Crystal record: LiCa4Sc3 (Cmmm)

LiCa4Sc3 was built from Mg5Sc3 (Cmmm) by replacing Mg by Ca, then replacing 20% of the Ca by Li in an ordered pattern.

How was it computed?
The geometry is from PBEsol (our DFT code, 420 eV cutoff) under symmetry constraints. Values from the hybrid HSE06 (our DFT code) and r2SCAN (our DFT code) follow a separate relaxation.

Computing times, on virtual CPUs of a shared AMD EPYC server
Method | k-points | One run
PBEsol (our DFT code) | 6×6×7 | 49 s on 1 CPU
r2SCAN-L (VASP) | 6×6×7 | not given
r2SCAN (our DFT code) | 6×6×7 | 58 s on 1 CPU
HSE06 (our DFT code) | 5×5×6 | 62 s on 6 CPUs
One run is the wall time to compute the 8-atom cell from scratch, at fixed geometry with those k-points, plus any analysis of its bands, orbitals and charges, which differs between methods.

HSE06 tends to make a metal's bands too wide and its moments too large, so a GGA is often nearer to measurement. The density of states is a broadened average over interpolated bands, and can be 20% or more from the value at the Fermi level itself.

Where are the atoms?
The crystal is orthorhombic (Cmmm). Its primitive cell in fractional coordinates:
a, b, c = 6.823, 6.823, 5.491 Å; α, β, γ = 90°, 90°, 108.35°
Li 0.5 0.5 0
Ca 0 0.5 0
Ca 0.5 0 0
Ca 0.2633 0.2633 0.5
Ca 0.7367 0.7367 0.5
Sc 0 0 0
Sc 0.77 0.23 0.5
Sc 0.23 0.77 0.5

What does the calculation predict?
Property | Method and value
Formation energy (eV/atom) | PBEsol gives 0.255, HSE06 gives 0.285, r2SCAN gives 0.263
Volume per atom (Å³) | PBEsol gives 30.33, HSE06 gives 32.57, r2SCAN gives 32.05
Bulk modulus (GPa) | PBEsol gives 26, HSE06 gives 26, r2SCAN gives 25
Density of states within 0.4 eV of E_F (states/eV per atom) | PBEsol gives 1.80, HSE06 gives 1.17, r2SCAN gives 1.57
Shear modulus (GPa) | PBEsol gives 10, HSE06 gives 8, r2SCAN gives 8
Debye temperature from elasticity (K) | PBEsol gives 233, HSE06 gives 211, r2SCAN gives 209

It has no band gap in PBEsol, and the states at the Fermi level are mainly Sc d. It has none in HSE06 either. The machine-learned potential PET-OMAD-S has no result, as it relaxes the crystal to another structure.

What is known of its stability?
At 0 K, PBEsol finds no imaginary vibration at the zone centre. In PBEsol it is unstable against its elements.